Relaxed structures: TiNi8

In TiNi8, a fraction x of the Ni atoms was replaced by Co. Every composition used one cell of 9 atoms with 8 of these sites, and the atoms and the lattice relaxed.

TiNi8 (I4/mmm), spin-polarized, relaxed in PBEsol (VASP):
{"group": "I4/mmm", "cell": {"a": 7.426, "c": 3.505}, "sites": [["Ni", "8h", 0.1688, 0.1688, 0.5], ["Ni", "8i", 0, 0.3352, 0], ["Ti", "2a", 0, 0, 0]]}
